Crystal record: Sr3CoPtO6 (R-3c)

Sr3CoPtO6 was built from Sr3CuPtO6 (C2/c) by replacing Cu by Co.

How was it computed?
We optimised the atoms and lattice with plane-wave PBEsol in Quantum ESPRESSO, keeping the symmetry. We then ran the hybrid HSE06 (VASP) on the result. For comparison we relaxed it with the machine-learned potential PET-OMat-S.

Computing times, on virtual CPUs of a shared Intel Xeon server
Method | k-points | One run
PBEsol (Quantum ESPRESSO) | 3×3×3 | 4.8 min on 8 CPUs
r2SCAN (VASP) | 3×3×3 | not given
HSE06 (VASP) | 2×2×2 | not given
PET-OMat-S | n/a | under 1 s on 1 CPU
PBEsol+DMFT (w2dynamics) | 6×6×6 | not given
One run is the wall time to compute the 22-atom cell from scratch, at fixed geometry with those k-points, plus any analysis of its bands, orbitals and charges, which differs between methods. DMFT's k-points and times are for primitive cells, which can have fewer atoms, and one run covers its bands and all the iterations of its loop.

Spin-orbit coupling is left out of the properties listed below, though the crystal holds Pt. The spins were started parallel, and another order may lie lower.

Where are the atoms?
data_Sr3CoPtO6
_symmetry_space_group_name_H-M 'R-3c'
_symmetry_Int_Tables_number 167
_cell_length_a 9.485
_cell_length_b 9.485
_cell_length_c 11.235
_cell_angle_alpha 90
_cell_angle_beta 90
_cell_angle_gamma 120
loop_
_atom_site_label
_atom_site_fract_x
_atom_site_fract_y
_atom_site_fract_z
O1 0.1716 0.1525 0.1148
Co1 0 0 0.25
Sr1 0 0.6372 0.25
Pt1 0 0 0

Sr has 8 O at 2.44 to 2.68 Å; Co has 6 O at 2.17 Å; Pt has 6 O at 2.01 Å.

What does the calculation predict?
Property | Method and value
Band gap (eV) | PBEsol gives 0.00, HSE06 gives 2.72
Formation energy (eV/atom) | PBEsol gives −1.947
Spin moment per atom (μB) | PBEsol gives 0.27, HSE06 gives 0.27
Volume per atom (Å³) | PBEsol gives 13.26, PET-OMat-S gives 13.95
Bulk modulus (GPa) | PET-OMat-S gives 110

It has no band gap in PBEsol. Dynamical mean-field theory (PBEsol+DMFT in w2dynamics; U = 8.1 eV and J = 0.88 eV on Co d; a static U of 8 eV on O p) describes the paramagnet at 600 K. Such results depend on U and J, and a gap is typically 0.6 eV off. The paramagnet is an insulator, whose states are 65% Co d just below the gap and 0% just above. It has a gap of about 2.7 eV and unscreened d moments of up to 2.9 μB.

What is known of its stability?
At 0 K, PET-OMat-S finds no imaginary vibration at the zone centre.